Computed properties of IrRuGe2 (Pmc21)

IrRuGe2 was built from IrPtGe2 (Pmc21; itself made from PtSi by substitution) by replacing Pt by Ru.

Structure relaxed by PBE in the program Quantum ESPRESSO. Relaxed separately: the machine-learned potential PET-OMAD-S.

Computing times, on virtual CPUs of a shared server
Method | k-points | One run
PBE (Quantum ESPRESSO) | 10×6×7 | 1.9 min on 8 CPUs
TPSS (VASP) | 10×6×7 | not given
PET-OMAD-S | n/a | under 1 s on 1 CPU
One run is the wall time to compute the 8-atom cell from scratch, at fixed geometry with those k-points, plus any analysis of its bands, orbitals and charges, which differs between methods.

The cell's proportions changed by 28% as it relaxed. The density of states is a broadened average over interpolated bands, and can be 20% or more from the value at the Fermi level itself.

The crystal is orthorhombic (Pmc21). Its primitive cell in fractional coordinates:
a, b, c = 3.096, 6.61, 5.948 Å; α, β, γ = 90°, 90°, 90°
Ge 0.5 0.8111 0.3038
Ge 0 0.7018 0.6932
Ge 0.5 0.1889 0.8038
Ge 0 0.2982 0.1932
Ir 0.5 0.4521 0.498
Ir 0.5 0.5479 0.998
Ru 0 0.0466 0.505
Ru 0 0.9534 0.005

At 0 K, PET-OMAD-S finds no imaginary vibration in a supercell of 16 atoms.

Method | Formation energy (eV/atom) | Volume per atom (Å³) | Bulk modulus (GPa) | Density of states at E_F (states/eV per atom)
PBE | −0.258 | 15.22 | n/a | 0.44
PET-OMAD-S | −0.313 | 14.69 | 196 | n/a

It has no band gap in PBE, and the states at the Fermi level are mainly Ru d and Ir d.